Relaxed structures: Bi2RuFeO6

In Bi2RuFeO6 at 3 GPa, every Fe atom was replaced by Al or Co. Each began in the structure of Bi2RuFeO6, and the atoms and the lattice relaxed at 3 GPa within its symmetry.

Bi2RuAlO6 (C2/m), at 3 GPa, spin-polarized, relaxed in r2SCAN (VASP):
{"group": "C2/m", "cell": {"a": 5.683, "b": 5.39, "c": 7.651, "beta": 92.75}, "sites": [["Al", "2d", 0, 0.5, 0.5], ["Bi", "4i", 0.0723, 0, 0.2563], ["O", "4e", 0.25, 0.25, 0], ["O", "4f", 0.25, 0.25, 0.5], ["O", "4i", 0.0387, 0.5, 0.7386], ["Ru", "2b", 0, 0.5, 0]]}

Bi2RuAlO6 (C2/m), at 3 GPa, spin-polarized, relaxed in PBEsol (VASP):
{"group": "C2/m", "cell": {"a": 5.611, "b": 5.355, "c": 7.628, "beta": 93.15}, "sites": [["Al", "2d", 0, 0.5, 0.5], ["Bi", "4i", 0.0553, 0, 0.2563], ["O", "4e", 0.25, 0.25, 0], ["O", "4f", 0.25, 0.25, 0.5], ["O", "4i", 0.042, 0.5, 0.7416], ["Ru", "2b", 0, 0.5, 0]]}

Bi2RuCoO6 (C2/m), at 3 GPa, spin-polarized, relaxed in PBEsol (VASP) (doubtful):
{"group": "C2/m", "cell": {"a": 5.587, "b": 5.327, "c": 7.706, "beta": 91.68}, "sites": [["Bi", "4i", 0.0551, 0, 0.274], ["Co", "2d", 0, 0.5, 0.5], ["O", "4e", 0.25, 0.25, 0], ["O", "4f", 0.25, 0.25, 0.5], ["O", "4i", 0.0474, 0.5, 0.7434], ["Ru", "2b", 0, 0.5, 0]]}
